Relaxed structures: Ta2TiPt2Se10

Sheets with different numbers of layers were taken from layered Ta2TiPt2Se10, stacked as in the bulk. Each sheet stands free in vacuum, and its atoms and in-plane lattice relaxed.

Ta2TiPt2Se10 (Cm), relaxed in rVV10:
{"group": "Cm", "cell": {"a": 22.247, "b": 3.646, "c": 8.713, "beta": 105.38}, "sites": [["Pt", "2a", 0.099, 0.5, 0.8082], ["Pt", "2a", 0.2, 0, 0.5918], ["Se", "2a", 0.0166, 0, 0.7384], ["Se", "2a", 0.08, 0.5, 0.0888], ["Se", "2a", 0.1177, 0.5, 0.529], ["Se", "2a", 0.1813, 0, 0.8703], ["Se", "2a", 0.2203, 0, 0.3121], ["Se", "2a", 0.2831, 0.5, 0.6612], ["Se", "2a", 0.3104, 0.5, 0.0833], ["Se", "2a", 0.3937, 0, 0.504], ["Se", "2a", 0.41, 0, 0.9082], ["Se", "2a", 0.4867, 0.5, 0.3052], ["Ta", "2a", 0.3115, 0.5, 0.3773], ["Ta", "2a", 0.3977, 0, 0.202], ["Ti", "2a", 0.4922, 0.5, 0.0203]]}

A sheet of Ta2TiPt2Se10 (Cm), 1 layer, relaxed in r2SCAN+D3(BJ):
15
Lattice="15.5691 -0.0154 0 -0.4102 3.5625 0 0 0 16.4657" pbc="T T F"
Se 4.024 0.463 6.586
Se 0.859 1.899 6.665
Se 6.895 2.599 6.846
Se 13.164 3.319 6.791
Se 10.28 1.183 6.868
Pt 12.366 1.422 8.221
Pt 9 2.841 8.218
Ti -0.275 3.556 8.227
Ta 5.865 0.69 8.306
Ta 2.897 2.14 8.261
Se 8.167 0.939 9.626
Se 11.086 3.08 9.568
Se 14.405 1.652 9.696
Se 2.082 0.238 9.843
Se 4.888 2.371 9.972

A sheet of Ta2TiPt2Se10 (Cm), 1 layer, relaxed in rVV10:
15
Lattice="15.8009 -0.015 0 -0.4162 3.6151 0 0 0 16.4657" pbc="T T F"
Se 4.071 0.468 6.551
Se 0.878 1.93 6.63
Se 10.435 1.201 6.836
Se 6.974 2.634 6.827
Se 13.389 3.372 6.766
Ti 0.165 0.006 8.222
Pt 12.562 1.445 8.222
Pt 9.125 2.882 8.217
Ta 5.925 0.689 8.309
Ta 2.936 2.17 8.261
Se 11.25 3.126 9.6
Se 8.263 0.951 9.653
Se 14.647 1.683 9.714
Se 2.119 0.243 9.876
Se 4.955 2.403 10.009

A sheet of Ta2TiPt2Se10 (Cm), 2 layers, relaxed in r2SCAN+D3(BJ):
30
Lattice="15.6035 -0.0089 0 -0.4096 3.5604 0 0 0 22.3625" pbc="T T F"
Se 4.028 0.464 6.507
Se 0.847 1.902 6.613
Se 6.925 2.601 6.815
Se 13.182 3.321 6.829
Se 10.307 1.186 6.895
Ti 0.17 0.02 8.204
Ta 5.854 0.674 8.247
Ta 2.905 2.138 8.194
Pt 9.009 2.84 8.229
Pt 12.387 1.425 8.258
Se 8.136 0.936 9.595
Se 11.096 3.081 9.595
Se 14.464 1.664 9.676
Se 2.107 0.243 9.788
Se 4.875 2.365 9.902
Se 10.259 1.18 12.505
Se 7.108 2.621 12.609
Se 13.124 3.313 12.744
Se 4.263 0.49 12.764
Se 0.931 1.91 12.769
Pt 0.05 0.005 14.102
Pt 3.011 2.15 14.143
Ti 6.423 0.738 14.184
Ta 12.106 1.393 14.205
Ta 9.157 2.857 14.181
Se 2.121 0.244 15.474
Se 14.413 1.658 15.515
Se 5.061 2.385 15.61
Se 8.348 0.96 15.792
Se 11.148 3.086 15.893

A sheet of Ta2TiPt2Se10 (Cm), 2 layers, relaxed in rVV10:
30
Lattice="15.8673 -0.0063 0 -0.4159 3.6153 0 0 0 22.3625" pbc="T T F"
Se 4.089 0.47 6.453
Se 0.873 1.932 6.581
Se 7.039 2.641 6.782
Se 13.452 3.379 6.832
Se 10.507 1.208 6.876
Ti 0.227 0.025 8.209
Ta 5.935 0.683 8.226
Ta 2.967 2.173 8.183
Pt 9.165 2.885 8.233
Pt 12.625 1.452 8.285
Se 8.251 0.949 9.613
Se 11.291 3.13 9.644
Se 14.758 1.697 9.712
Se 2.176 0.25 9.82
Se 4.968 2.403 9.92
Se 10.397 1.197 12.468
Se 7.219 2.662 12.593
Se 0.934 1.94 12.72
Se 13.299 3.362 12.705
Se 4.359 0.502 12.755
Pt 0.02 0.003 14.079
Pt 3.054 2.183 14.142
Ti 6.556 0.753 14.207
Ta 12.266 1.412 14.198
Ta 9.3 2.902 14.186
Se 2.127 0.245 15.496
Se 14.615 1.682 15.522
Se 5.15 2.425 15.636
Se 8.493 0.977 15.839
Se 11.325 3.135 15.927
